SrSn2Sb2 (R-3m)

This crystal was built from SrAl2Sb2 (R-3m) by replacing Al by Sn.

How was it computed?
Structure relaxed by r2SCAN in the program VASP. Relaxed separately: PBEsol (VASP) and the machine-learned potential PET-OMat-S.

Computing times, on virtual CPUs of a shared Intel Xeon server
Method | k-points | One run
r2SCAN (VASP) | 10×10×10 | 2.9 min on 4 CPUs
PBEsol (VASP) | 10×10×10 | 5.6 min on 1 CPU
OFR2 (VASP) | 10×10×10 | 23 min on 2 CPUs
SCAN (VASP) | 10×10×10 | 10 min on 1 CPU
HSE06 (VASP) | 10×10×10 | 95 min on 16 CPUs
PET-OMat-S | n/a | under 1 s on 1 CPU
One run is the wall time to compute the 5-atom cell from scratch, at fixed geometry with those k-points, plus any analysis of its bands, orbitals and charges, which differs between methods. HSE06 (VASP) takes its exact exchange from every second k-point along each axis.

A machine-learned potential finds that this structure, once disturbed, distorts and gains at least 78 meV per atom.

What does the calculation predict?
Method | Formation energy (eV/atom) | Volume per atom (Å³) | Highest TO phonon at Γ (cm⁻¹)
r2SCAN | −0.416 | 38.46 | n/a
PBEsol | −0.341 | 36.25 | 159
PET-OMat-S | −0.364 | 39.37 | 155

It has no band gap in r2SCAN.

What is known of its stability?
At 0 K, PBEsol finds it unstable against strain.

Where are the atoms?
The crystal is trigonal (R-3m). Its primitive cell in JSON:
{"lattice_angstrom": [[-4.4398, 0.0, 0.0], [2.2199, -3.8449, 0.0], [2.2199, 1.2816, 11.2661]], "species": ["Sn", "Sn", "Sr", "Sb", "Sb"], "fractional": [[0.8831, 0.4415, 0.3246], [0.1169, 0.5585, 0.6754], [0.0, 0.0, 0.0], [0.5388, 0.2694, 0.8082], [0.4612, 0.7306, 0.1918]]}

Sr has 6 Sb at 3.35 Å; Sn has 3 Sb at 2.97 Å.